Magnetic moments of CsRbCrF6 (Cmcm)

The starting structure is that of Cs2VF6 (Cmcm), with V replaced by Cr, and the Cs on one of its sites replaced by Rb.

Method
VASP relaxed the atoms and the lattice in PBE+U, with PBE PAW potentials (F, Cr_pv, Rb_sv, Cs_sv), a 520 eV cutoff, Gaussian smearing of 0.05 eV, U = 3.7 eV on Cr d and 4×4×3 k-points along the computed cell's own vectors. r2SCAN was run once at that geometry, with no U, from the same starting spins. Its potential for Cr has the 3p shell in the core. The spins are collinear and spin–orbit coupling is left out, so no moment has an orbital part. An atom's moment is the part within a sphere round it, so the atoms' moments needn't add up to the cell's. In a test, such moments on V to Ni lay typically 0.2 to 0.4 μB from measured ordered moments. In a test, a search of spin orders like the one below ended with antiparallel spins for three in four known antiferromagnets, and with parallel ones for seven in eight ferromagnets.

Computing times, on virtual CPUs of a shared Intel Xeon server
Method | k-points | Work | Runs | Total CPU time
PBE+U (VASP) | 4×4×3 | 1 cell of 18 atoms, relaxed | 5 | 95 min
r2SCAN (VASP) | 4×4×3 | 1 cell of 18 atoms, fixed geometry | 1 | 67 min
A total includes any relaxation, mostly from another method's geometry, and further runs for band edges, spin states, other properties or references, whose cells and meshes can differ.

The PBE+U formation energy is against the pure elements, each relaxed by the same method but with no U on Cr. It includes the fitted corrections of Wang et al. (2021) that the Materials Project uses: −0.462 eV for each F and −1.999 eV for each Cr. In a test on known compounds, such values lay typically 0.05 eV per atom from measured enthalpies, and over 0.18 in one case of ten. It doesn't show whether the crystal is stable against other compounds.

Structure
The crystal is orthorhombic, Cmcm (No. 63), with a = 6.081 Å, b = 15.023 Å, c = 7.274 Å. These and the sites are of the conventional cell, and the computed one has 18 atoms.

Element | Site | Position | Spin moment in PBE+U (μB) | Spin moment in r2SCAN (μB)
F | 4c | 0, 0.7492, 1/4 | −0.02 | −0.02
F | 4c | 0, 0.5038, 1/4 | −0.02 | −0.02
F | 16h | 0.2801, 0.1278, 0.0687 | 0.00 | 0.01
Cr | 4c | 0, 0.6252, 1/4 | 2.01 | 1.96
Rb | 4c | 0, 0.2685, 1/4 | 0.00 | 0.00
Cs | 4c | 0, 0.0475, 3/4 | 0.00 | 0.00

Results
Net spin moment of the 18-atom cell: PBE+U gives 4.00 μB, r2SCAN gives 4.00 μB
Formation energy: PBE+U gives −2.978 eV/atom
Volume: PBE+U gives 18.46 Å³ per atom

In PBE+U the state given has parallel spins, and a gap at the computed k-points. Its spins started with sizes of 4 μB on Cr. The crystal was first relaxed from a start with parallel spins, and one other pattern of signs was then tried at that geometry. The first state is the one given. The other had antiparallel spins that cancel, and lay within 1 meV per atom of Cr of it, above or below. So small a difference leaves the true order open. The relaxation kept the symmetry of the atoms and their starting spins. Any distortions of under 0.02 Å were then averaged out.